Relaxed structures: Mg2SnCdSe4

Biaxial strain was applied to Mg2SnCdSe4 in the (010) plane. Positive strain is tensile. Indices refer to the conventional cell of the ordered crystal (C2/m). On the hexagonal axes of the simpler crystal in which Cd and Sn aren't told apart, (010) is of the type {11-20}. The atoms and the rest of the lattice relaxed, so that the only stress is the imposed one.

Mg2SnCdSe4 (C2/m), relaxed in HSE06 (VASP):
{"group": "C2/m", "cell": {"a": 13.389, "b": 4.005, "c": 6.908, "beta": 99.89}, "sites": [["Cd", "2c", 0, 0, 0.5], ["Mg", "4i", 0.2468, 0, 0.2503], ["Se", "4i", 0.1324, 0.5, 0.3881], ["Se", "4i", 0.1378, 0, 0.8703], ["Sn", "2b", 0, 0.5, 0]]}

Mg2SnCdSe4 (C2/m), -1.5% biaxial strain in the (010) plane, relaxed in HSE06 (VASP):
{"group": "C2/m", "cell": {"a": 13.188, "b": 4.055, "c": 6.804, "beta": 99.89}, "sites": [["Cd", "2c", 0, 0, 0.5], ["Mg", "4i", 0.2462, 0, 0.2498], ["Se", "4i", 0.1328, 0.5, 0.3893], ["Se", "4i", 0.1376, 0, 0.871], ["Sn", "2b", 0, 0.5, 0]]}

Mg2SnCdSe4 (C2/m), -1.5% biaxial strain in the (010) plane, relaxed in PBEsol (VASP):
{"group": "C2/m", "cell": {"a": 13.099, "b": 4.04, "c": 6.762, "beta": 99.86}, "sites": [["Cd", "2c", 0, 0, 0.5], ["Mg", "4i", 0.2451, 0, 0.2494], ["Se", "4i", 0.1321, 0.5, 0.3895], ["Se", "4i", 0.1371, 0, 0.8698], ["Sn", "2b", 0, 0.5, 0]]}

Mg2SnCdSe4 (C2/m), -1.5% biaxial strain in the (010) plane, relaxed in r2SCAN (VASP):
{"group": "C2/m", "cell": {"a": 13.213, "b": 4.058, "c": 6.812, "beta": 99.89}, "sites": [["Cd", "2c", 0, 0, 0.5], ["Mg", "4i", 0.2463, 0, 0.25], ["Se", "4i", 0.1328, 0.5, 0.389], ["Se", "4i", 0.1377, 0, 0.8712], ["Sn", "2b", 0, 0.5, 0]]}

Mg2SnCdSe4 (C2/m), -0.75% biaxial strain in the (010) plane, relaxed in HSE06 (VASP):
{"group": "C2/m", "cell": {"a": 13.289, "b": 4.03, "c": 6.856, "beta": 99.89}, "sites": [["Cd", "2c", 0, 0, 0.5], ["Mg", "4i", 0.2465, 0, 0.25], ["Se", "4i", 0.1326, 0.5, 0.3888], ["Se", "4i", 0.1377, 0, 0.8707], ["Sn", "2b", 0, 0.5, 0]]}

Mg2SnCdSe4 (C2/m), -0.75% biaxial strain in the (010) plane, relaxed in PBEsol (VASP):
{"group": "C2/m", "cell": {"a": 13.199, "b": 4.014, "c": 6.813, "beta": 99.86}, "sites": [["Cd", "2c", 0, 0, 0.5], ["Mg", "4i", 0.2454, 0, 0.2496], ["Se", "4i", 0.1319, 0.5, 0.3889], ["Se", "4i", 0.1371, 0, 0.8695], ["Sn", "2b", 0, 0.5, 0]]}

Mg2SnCdSe4 (C2/m), -0.75% biaxial strain in the (010) plane, relaxed in r2SCAN (VASP):
{"group": "C2/m", "cell": {"a": 13.314, "b": 4.033, "c": 6.864, "beta": 99.89}, "sites": [["Cd", "2c", 0, 0, 0.5], ["Mg", "4i", 0.2465, 0, 0.2502], ["Se", "4i", 0.1327, 0.5, 0.3884], ["Se", "4i", 0.1378, 0, 0.8709], ["Sn", "2b", 0, 0.5, 0]]}

Mg2SnCdSe4 (C2/m), +0.75% biaxial strain in the (010) plane, relaxed in HSE06 (VASP):
{"group": "C2/m", "cell": {"a": 13.49, "b": 3.982, "c": 6.959, "beta": 99.89}, "sites": [["Cd", "2c", 0, 0, 0.5], ["Mg", "4i", 0.2471, 0, 0.2506], ["Se", "4i", 0.1323, 0.5, 0.3874], ["Se", "4i", 0.1379, 0, 0.8699], ["Sn", "2b", 0, 0.5, 0]]}

Mg2SnCdSe4 (C2/m), +0.75% biaxial strain in the (010) plane, relaxed in PBEsol (VASP):
{"group": "C2/m", "cell": {"a": 13.398, "b": 3.965, "c": 6.916, "beta": 99.86}, "sites": [["Cd", "2c", 0, 0, 0.5], ["Mg", "4i", 0.2459, 0, 0.2499], ["Se", "4i", 0.1315, 0.5, 0.3877], ["Se", "4i", 0.1373, 0, 0.869], ["Sn", "2b", 0, 0.5, 0]]}

Mg2SnCdSe4 (C2/m), +0.75% biaxial strain in the (010) plane, relaxed in r2SCAN (VASP):
{"group": "C2/m", "cell": {"a": 13.515, "b": 3.986, "c": 6.968, "beta": 99.89}, "sites": [["Cd", "2c", 0, 0, 0.5], ["Mg", "4i", 0.2471, 0, 0.2506], ["Se", "4i", 0.1323, 0.5, 0.3871], ["Se", "4i", 0.138, 0, 0.8699], ["Sn", "2b", 0, 0.5, 0]]}

Mg2SnCdSe4 (C2/m), +1.5% biaxial strain in the (010) plane, relaxed in HSE06 (VASP):
{"group": "C2/m", "cell": {"a": 13.59, "b": 3.96, "c": 7.011, "beta": 99.89}, "sites": [["Cd", "2c", 0, 0, 0.5], ["Mg", "4i", 0.2474, 0, 0.2509], ["Se", "4i", 0.1321, 0.5, 0.3866], ["Se", "4i", 0.1379, 0, 0.8693], ["Sn", "2b", 0, 0.5, 0]]}

Mg2SnCdSe4 (C2/m), +1.5% biaxial strain in the (010) plane, relaxed in PBEsol (VASP):
{"group": "C2/m", "cell": {"a": 13.498, "b": 3.942, "c": 6.968, "beta": 99.86}, "sites": [["Cd", "2c", 0, 0, 0.5], ["Mg", "4i", 0.2462, 0, 0.2501], ["Se", "4i", 0.1313, 0.5, 0.3871], ["Se", "4i", 0.1373, 0, 0.8686], ["Sn", "2b", 0, 0.5, 0]]}

Mg2SnCdSe4 (C2/m), +1.5% biaxial strain in the (010) plane, relaxed in r2SCAN (VASP):
{"group": "C2/m", "cell": {"a": 13.616, "b": 3.964, "c": 7.02, "beta": 99.89}, "sites": [["Cd", "2c", 0, 0, 0.5], ["Mg", "4i", 0.2473, 0, 0.2509], ["Se", "4i", 0.1321, 0.5, 0.3863], ["Se", "4i", 0.138, 0, 0.8693], ["Sn", "2b", 0, 0.5, 0]]}

Mg2SnCdSe4 (C2/m), +1.5% biaxial strain in the (010) plane, other dimensions held, relaxed in HSE06 (VASP):
{"group": "C2/m", "cell": {"a": 13.59, "b": 4.005, "c": 7.011, "beta": 99.89}, "sites": [["Cd", "2c", 0, 0, 0.5], ["Mg", "4i", 0.2476, 0, 0.2509], ["Se", "4i", 0.1321, 0.5, 0.3873], ["Se", "4i", 0.1378, 0, 0.8699], ["Sn", "2b", 0, 0.5, 0]]}

Mg2SnCdSe4 (C2/m), +1.5% biaxial strain in the (010) plane, other dimensions held, relaxed in PBEsol (VASP):
{"group": "C2/m", "cell": {"a": 13.498, "b": 3.989, "c": 6.968, "beta": 99.86}, "sites": [["Cd", "2c", 0, 0, 0.5], ["Mg", "4i", 0.2464, 0, 0.2502], ["Se", "4i", 0.1313, 0.5, 0.3875], ["Se", "4i", 0.1371, 0, 0.8691], ["Sn", "2b", 0, 0.5, 0]]}

Mg2SnCdSe4 (C2/m), +1.5% biaxial strain in the (010) plane, other dimensions held, relaxed in r2SCAN (VASP):
{"group": "C2/m", "cell": {"a": 13.616, "b": 4.009, "c": 7.02, "beta": 99.89}, "sites": [["Cd", "2c", 0, 0, 0.5], ["Mg", "4i", 0.2476, 0, 0.2509], ["Se", "4i", 0.1321, 0.5, 0.3869], ["Se", "4i", 0.1379, 0, 0.87], ["Sn", "2b", 0, 0.5, 0]]}
